Relaxed structures: Rh3Co4Ru

In Rh3Co4Ru, every Rh atom was replaced by Cu, Pd or Ir. Each began in the structure of Rh3Co4Ru, and the atoms and the lattice relaxed within its symmetry.

Rh3Co4Ru (Cm), spin-polarized, relaxed in PBEsol:
{"group": "Cm", "cell": {"a": 16.812, "b": 2.597, "c": 4.39, "beta": 93.51}, "sites": [["Co", "2a", 0.1273, 0.5, 0.3758], ["Co", "2a", 0.2482, 0, 0.257], ["Co", "2a", 0.3747, 0, 0.6209], ["Co", "2a", 0.4985, 0, 0.0002], ["Rh", "2a", 0.0007, 0, 0.5001], ["Rh", "2a", 0.1249, 0, 0.8848], ["Rh", "2a", 0.3738, 0.5, 0.1203], ["Ru", "2a", 0.2519, 0.5, 0.741]]}

Rh3Co4Ru (Cm), spin-polarized, relaxed in r2SCAN (doubtful):
{"group": "Cm", "cell": {"a": 17.132, "b": 2.658, "c": 4.471, "beta": 92.83}, "sites": [["Co", "2a", 0.1266, 0.5, 0.3773], ["Co", "2a", 0.2496, 0, 0.2528], ["Co", "2a", 0.3763, 0, 0.6193], ["Co", "2a", 0.498, 0, 0.9976], ["Rh", "2a", 0.0014, 0, 0.4978], ["Rh", "2a", 0.1247, 0, 0.888], ["Rh", "2a", 0.3738, 0.5, 0.1215], ["Ru", "2a", 0.2495, 0.5, 0.7455]]}

Cu3Co4Ru (Cm), spin-polarized, relaxed in r2SCAN:
{"group": "Cm", "cell": {"a": 16.703, "b": 2.502, "c": 4.466, "beta": 97.0}, "sites": [["Co", "2a", 0.1254, 0.5, 0.3563], ["Co", "2a", 0.2487, 0, 0.2524], ["Co", "2a", 0.3758, 0, 0.6398], ["Co", "2a", 0.499, 0, 0.9974], ["Cu", "2a", 0.0006, 0, 0.4964], ["Cu", "2a", 0.1218, 0, 0.8642], ["Cu", "2a", 0.377, 0.5, 0.1449], ["Ru", "2a", 0.2517, 0.5, 0.7485]]}

Pd3Co4Ru (Cm), spin-polarized, relaxed in r2SCAN (doubtful):
{"group": "Cm", "cell": {"a": 17.304, "b": 2.681, "c": 4.518, "beta": 91.97}, "sites": [["Co", "2a", 0.1326, 0.5, 0.3808], ["Co", "2a", 0.246, 0, 0.2517], ["Co", "2a", 0.3744, 0, 0.6287], ["Co", "2a", 0.4958, 0, 0.9906], ["Pd", "2a", 0.0031, 0, 0.4898], ["Pd", "2a", 0.1226, 0, 0.8883], ["Pd", "2a", 0.3731, 0.5, 0.1343], ["Ru", "2a", 0.2525, 0.5, 0.7357]]}

Ir3Co4Ru (Cm), spin-polarized, relaxed in r2SCAN (doubtful):
{"group": "Cm", "cell": {"a": 17.149, "b": 2.669, "c": 4.476, "beta": 93.26}, "sites": [["Co", "2a", 0.1268, 0.5, 0.3669], ["Co", "2a", 0.249, 0, 0.2608], ["Co", "2a", 0.3764, 0, 0.6268], ["Co", "2a", 0.4983, 0, 0.997], ["Ir", "2a", 0.0013, 0, 0.4954], ["Ir", "2a", 0.1259, 0, 0.8765], ["Ir", "2a", 0.3726, 0.5, 0.1277], ["Ru", "2a", 0.2497, 0.5, 0.7491]]}

Cu3Co4Ru (Cm), held on the lattice of Rh3Co4Ru, spin-polarized, relaxed in PBEsol:
{"group": "Cm", "cell": {"a": 16.812, "b": 2.597, "c": 4.39, "beta": 93.51}, "sites": [["Co", "2a", 0.127, 0.5, 0.3584], ["Co", "2a", 0.2451, 0, 0.2472], ["Co", "2a", 0.3768, 0, 0.6486], ["Co", "2a", 0.4984, 0, 0.9966], ["Cu", "2a", 0.001, 0, 0.4959], ["Cu", "2a", 0.1221, 0, 0.8651], ["Cu", "2a", 0.3754, 0.5, 0.1491], ["Ru", "2a", 0.2542, 0.5, 0.7391]]}

Cu3Co4Ru (Cm), held on the lattice of Rh3Co4Ru, spin-polarized, relaxed in r2SCAN (doubtful):
{"group": "Cm", "cell": {"a": 17.133, "b": 2.658, "c": 4.47, "beta": 92.84}, "sites": [["Co", "2a", 0.1275, 0.5, 0.3511], ["Co", "2a", 0.2473, 0, 0.2494], ["Co", "2a", 0.3764, 0, 0.6476], ["Co", "2a", 0.4999, 0, 0.0032], ["Cu", "2a", 0.0005, 0, 0.4995], ["Cu", "2a", 0.1217, 0, 0.8563], ["Cu", "2a", 0.3754, 0.5, 0.1484], ["Ru", "2a", 0.2515, 0.5, 0.7445]]}
